Relaxed structures: Mg6Rh2Pt

In Mg6Rh2Pt, one Rh atom in 8 was replaced by Ni or Cu. All runs used one cell of 36 atoms, in which the atoms and the lattice relaxed.

Mg6Rh2Pt (P-3m1), relaxed in r2SCAN+rVV10:
{"group": "P-3m1", "cell": {"a": 4.498, "c": 8.471}, "sites": [["Mg", "2c", 0, 0, 0.3009], ["Mg", "2d", "1/3", "2/3", 0.0928], ["Mg", "2d", "1/3", "2/3", 0.4367], ["Pt", "1a", 0, 0, 0], ["Rh", "2d", "1/3", "2/3", 0.762]]}

Ni substituting for Rh in Mg6Rh2Pt (P-3m1), 1 in 8, relaxed in r2SCAN:
{"group": "P3m1", "cell": {"a": 9.021, "c": 8.505}, "sites": [["Mg", "1a", 0, 0, 0.2935], ["Mg", "1a", 0, 0, 0.6945], ["Mg", "1b", "1/3", "2/3", 0.0908], ["Mg", "1b", "1/3", "2/3", 0.432], ["Mg", "1c", "2/3", "1/3", 0.5568], ["Mg", "1c", "2/3", "1/3", 0.9057], ["Mg", "3d", 0.1672, 0.3345, 0.9085], ["Mg", "3d", 0.1694, 0.3388, 0.5654], ["Mg", "3d", 0.325, 0.1625, 0.4398], ["Mg", "3d", 0.3317, 0.1659, 0.0921], ["Mg", "3d", 0.5012, 0.0024, 0.7013], ["Mg", "3d", 0.502, 0.0041, 0.3026], ["Ni", "1c", "2/3", "1/3", 0.2306], ["Pt", "1a", 0, 0, 0.9944], ["Pt", "3d", 0.501, 0.002, 0.0025], ["Rh", "1b", "1/3", "2/3", 0.758], ["Rh", "3d", 0.1673, 0.3345, 0.2408], ["Rh", "3d", 0.3321, 0.166, 0.7614]]}

Ni substituting for Rh in Mg6Rh2Pt (P-3m1), 1 in 8, relaxed in PBEsol:
{"group": "P3m1", "cell": {"a": 9.0, "c": 8.48}, "sites": [["Mg", "1a", 0, 0, 0.2926], ["Mg", "1a", 0, 0, 0.693], ["Mg", "1b", "1/3", "2/3", 0.0902], ["Mg", "1b", "1/3", "2/3", 0.4304], ["Mg", "1c", "2/3", "1/3", 0.5562], ["Mg", "1c", "2/3", "1/3", 0.9057], ["Mg", "3d", 0.1673, 0.3346, 0.9086], ["Mg", "3d", 0.1699, 0.3398, 0.5661], ["Mg", "3d", 0.3238, 0.1619, 0.4402], ["Mg", "3d", 0.3316, 0.1658, 0.0924], ["Mg", "3d", 0.5015, 0.0029, 0.7012], ["Mg", "3d", 0.5025, 0.005, 0.3031], ["Ni", "1c", "2/3", "1/3", 0.2298], ["Pt", "1a", 0, 0, 0.9931], ["Pt", "3d", 0.5009, 0.0019, 0.0027], ["Rh", "1b", "1/3", "2/3", 0.7574], ["Rh", "3d", 0.1675, 0.335, 0.2406], ["Rh", "3d", 0.3317, 0.1659, 0.7623]]}

Ni substituting for Rh in Mg6Rh2Pt (P-3m1), 1 in 8, relaxed in r2SCAN+rVV10:
{"group": "P3m1", "cell": {"a": 8.993, "c": 8.472}, "sites": [["Mg", "1a", 0, 0, 0.2941], ["Mg", "1a", 0, 0, 0.6939], ["Mg", "1b", "1/3", "2/3", 0.0911], ["Mg", "1b", "1/3", "2/3", 0.432], ["Mg", "1c", "2/3", "1/3", 0.5566], ["Mg", "1c", "2/3", "1/3", 0.9052], ["Mg", "3d", 0.1673, 0.3345, 0.9082], ["Mg", "3d", 0.1694, 0.3388, 0.5654], ["Mg", "3d", 0.325, 0.1625, 0.44], ["Mg", "3d", 0.3318, 0.1659, 0.0926], ["Mg", "3d", 0.5012, 0.0024, 0.7006], ["Mg", "3d", 0.5021, 0.0043, 0.3032], ["Ni", "1c", "2/3", "1/3", 0.2294], ["Pt", "1a", 0, 0, 0.9944], ["Pt", "3d", 0.501, 0.002, 0.0025], ["Rh", "1b", "1/3", "2/3", 0.7589], ["Rh", "3d", 0.1673, 0.3346, 0.2398], ["Rh", "3d", 0.332, 0.166, 0.7625]]}

Ni substituting for Rh in Mg6Rh2Pt (P-3m1), 1 in 8, relaxed in HSE06:
{"group": "P3m1", "cell": {"a": 9.01, "c": 8.532}, "sites": [["Mg", "1a", 0, 0, 0.0938], ["Mg", "1a", 0, 0, 0.4421], ["Mg", "1b", "1/3", "2/3", 0.568], ["Mg", "1b", "1/3", "2/3", 0.9098], ["Mg", "1c", "2/3", "1/3", 0.3035], ["Mg", "1c", "2/3", "1/3", 0.7083], ["Mg", "3d", 0.0013, 0.5007, 0.0912], ["Mg", "3d", 0.0059, 0.5029, 0.4347], ["Mg", "3d", 0.1649, 0.3298, 0.6994], ["Mg", "3d", 0.1655, 0.331, 0.2969], ["Mg", "3d", 0.3355, 0.1677, 0.9086], ["Mg", "3d", 0.3423, 0.1712, 0.5594], ["Ni", "1a", 0, 0, 0.7704], ["Pt", "1c", "2/3", "1/3", 0.0056], ["Pt", "3d", 0.1657, 0.3314, 0.9976], ["Rh", "1b", "1/3", "2/3", 0.242], ["Rh", "3d", 0.001, 0.5005, 0.7599], ["Rh", "3d", 0.3344, 0.1672, 0.238]]}

Cu substituting for Rh in Mg6Rh2Pt (P-3m1), 1 in 8, relaxed in r2SCAN:
{"group": "P3m1", "cell": {"a": 9.044, "c": 8.517}, "sites": [["Cu", "1a", 0, 0, 0.7753], ["Mg", "1a", 0, 0, 0.0973], ["Mg", "1a", 0, 0, 0.4411], ["Mg", "1b", "1/3", "2/3", 0.5665], ["Mg", "1b", "1/3", "2/3", 0.9095], ["Mg", "1c", "2/3", "1/3", 0.3077], ["Mg", "1c", "2/3", "1/3", 0.7094], ["Mg", "3d", 0.002, 0.501, 0.0911], ["Mg", "3d", 0.0068, 0.5034, 0.4339], ["Mg", "3d", 0.1654, 0.3308, 0.2979], ["Mg", "3d", 0.1668, 0.3336, 0.6957], ["Mg", "3d", 0.3381, 0.169, 0.9098], ["Mg", "3d", 0.3456, 0.1728, 0.5585], ["Pt", "1c", "2/3", "1/3", 0.0085], ["Pt", "3d", 0.1652, 0.3305, 0.9961], ["Rh", "1b", "1/3", "2/3", 0.2437], ["Rh", "3d", 0.0006, 0.5003, 0.7586], ["Rh", "3d", 0.3349, 0.1675, 0.2388]]}

Cu substituting for Rh in Mg6Rh2Pt (P-3m1), 1 in 8, relaxed in PBEsol:
{"group": "P3m1", "cell": {"a": 9.021, "c": 8.497}, "sites": [["Cu", "1c", "2/3", "1/3", 0.2217], ["Mg", "1a", 0, 0, 0.2889], ["Mg", "1a", 0, 0, 0.6905], ["Mg", "1b", "1/3", "2/3", 0.0897], ["Mg", "1b", "1/3", "2/3", 0.4313], ["Mg", "1c", "2/3", "1/3", 0.5575], ["Mg", "1c", "2/3", "1/3", 0.9019], ["Mg", "3d", 0.1679, 0.3357, 0.9092], ["Mg", "3d", 0.1708, 0.3416, 0.5671], ["Mg", "3d", 0.3193, 0.1597, 0.4419], ["Mg", "3d", 0.3282, 0.1641, 0.0905], ["Mg", "3d", 0.5006, 0.0012, 0.3051], ["Mg", "3d", 0.5017, 0.0033, 0.7025], ["Pt", "1a", 0, 0, 0.9896], ["Pt", "3d", 0.5016, 0.0032, 0.0045], ["Rh", "1b", "1/3", "2/3", 0.7555], ["Rh", "3d", 0.1673, 0.3346, 0.2416], ["Rh", "3d", 0.3311, 0.1656, 0.762]]}

Cu substituting for Rh in Mg6Rh2Pt (P-3m1), 1 in 8, relaxed in r2SCAN+rVV10:
{"group": "P3m1", "cell": {"a": 9.016, "c": 8.484}, "sites": [["Cu", "1c", "2/3", "1/3", 0.2234], ["Mg", "1a", 0, 0, 0.2916], ["Mg", "1a", 0, 0, 0.6919], ["Mg", "1b", "1/3", "2/3", 0.091], ["Mg", "1b", "1/3", "2/3", 0.4335], ["Mg", "1c", "2/3", "1/3", 0.5585], ["Mg", "1c", "2/3", "1/3", 0.9022], ["Mg", "3d", 0, 0.5, 0.3049], ["Mg", "3d", 0.1677, 0.3353, 0.9084], ["Mg", "3d", 0.17, 0.34, 0.5659], ["Mg", "3d", 0.3213, 0.1607, 0.4417], ["Mg", "3d", 0.3286, 0.1643, 0.0908], ["Mg", "3d", 0.5013, 0.0026, 0.7013], ["Pt", "1a", 0, 0, 0.9918], ["Pt", "3d", 0.5014, 0.0028, 0.0038], ["Rh", "1b", "1/3", "2/3", 0.7575], ["Rh", "3d", 0.167, 0.334, 0.2403], ["Rh", "3d", 0.3318, 0.1659, 0.7624]]}

Cu substituting for Rh in Mg6Rh2Pt (P-3m1), 1 in 8, relaxed in HSE06:
{"group": "P3m1", "cell": {"a": 9.043, "c": 8.543}, "sites": [["Cu", "1c", "2/3", "1/3", 0.2228], ["Mg", "1a", 0, 0, 0.2897], ["Mg", "1a", 0, 0, 0.6949], ["Mg", "1b", "1/3", "2/3", 0.09], ["Mg", "1b", "1/3", "2/3", 0.4353], ["Mg", "1c", "2/3", "1/3", 0.5609], ["Mg", "1c", "2/3", "1/3", 0.9024], ["Mg", "3d", 0.003, 0.5015, 0.3024], ["Mg", "3d", 0.1678, 0.3356, 0.9092], ["Mg", "3d", 0.1699, 0.3399, 0.566], ["Mg", "3d", 0.3208, 0.1604, 0.4423], ["Mg", "3d", 0.3276, 0.1638, 0.0891], ["Mg", "3d", 0.501, 0.0021, 0.7036], ["Pt", "1a", 0, 0, 0.992], ["Pt", "3d", 0.5015, 0.0029, 0.0037], ["Rh", "1b", "1/3", "2/3", 0.7565], ["Rh", "3d", 0.1666, 0.3331, 0.2407], ["Rh", "3d", 0.3322, 0.1661, 0.7615]]}
